Relaxed structures: AuAg9In2

Hydrostatic pressure was applied to AuAg9In2. The atoms and the lattice relaxed at each pressure.

AuAg9In2 (Cmmm), at 3 GPa, relaxed in r2SCAN (VASP):
{"group": "Cmmm", "cell": {"a": 5.778, "b": 17.52, "c": 4.161}, "sites": [["Ag", "2b", 0, 0.5, 0], ["Ag", "4f", 0.25, 0.25, 0.5], ["Ag", "4i", 0, 0.1653, 0], ["Ag", "8q", 0.2478, 0.0822, 0.5], ["Au", "2a", 0, 0, 0], ["In", "4i", 0, 0.3349, 0]]}

AuAg9In2 (Cmmm), at 3 GPa, relaxed in PBE (VASP):
{"group": "Cmmm", "cell": {"a": 5.827, "b": 17.674, "c": 4.2}, "sites": [["Ag", "2b", 0, 0.5, 0], ["Ag", "4f", 0.25, 0.25, 0.5], ["Ag", "4i", 0, 0.1652, 0], ["Ag", "8q", 0.2475, 0.0821, 0.5], ["Au", "2a", 0, 0, 0], ["In", "4i", 0, 0.3351, 0]]}

AuAg9In2 (Cmmm), at 6 GPa, relaxed in r2SCAN (VASP):
{"group": "Cmmm", "cell": {"a": 5.736, "b": 17.374, "c": 4.128}, "sites": [["Ag", "2b", 0, 0.5, 0], ["Ag", "4f", 0.25, 0.25, 0.5], ["Ag", "4i", 0, 0.1656, 0], ["Ag", "8q", 0.248, 0.0823, 0.5], ["Au", "2a", 0, 0, 0], ["In", "4i", 0, 0.3349, 0]]}

AuAg9In2 (Cmmm), at 6 GPa, relaxed in PBE (VASP):
{"group": "Cmmm", "cell": {"a": 5.778, "b": 17.51, "c": 4.161}, "sites": [["Ag", "2b", 0, 0.5, 0], ["Ag", "4f", 0.25, 0.25, 0.5], ["Ag", "4i", 0, 0.1655, 0], ["Ag", "8q", 0.2478, 0.0822, 0.5], ["Au", "2a", 0, 0, 0], ["In", "4i", 0, 0.335, 0]]}

AuAg9In2 (Cmmm), at 12 GPa, relaxed in r2SCAN (VASP):
{"group": "Cmmm", "cell": {"a": 5.664, "b": 17.129, "c": 4.071}, "sites": [["Ag", "2b", 0, 0.5, 0], ["Ag", "4f", 0.25, 0.25, 0.5], ["Ag", "4i", 0, 0.1658, 0], ["Ag", "8q", 0.2484, 0.0825, 0.5], ["Au", "2a", 0, 0, 0], ["In", "4i", 0, 0.3347, 0]]}

AuAg9In2 (Cmmm), at 12 GPa, relaxed in PBE (VASP):
{"group": "Cmmm", "cell": {"a": 5.699, "b": 17.243, "c": 4.098}, "sites": [["Ag", "2b", 0, 0.5, 0], ["Ag", "4f", 0.25, 0.25, 0.5], ["Ag", "4i", 0, 0.1658, 0], ["Ag", "8q", 0.2482, 0.0825, 0.5], ["Au", "2a", 0, 0, 0], ["In", "4i", 0, 0.3349, 0]]}
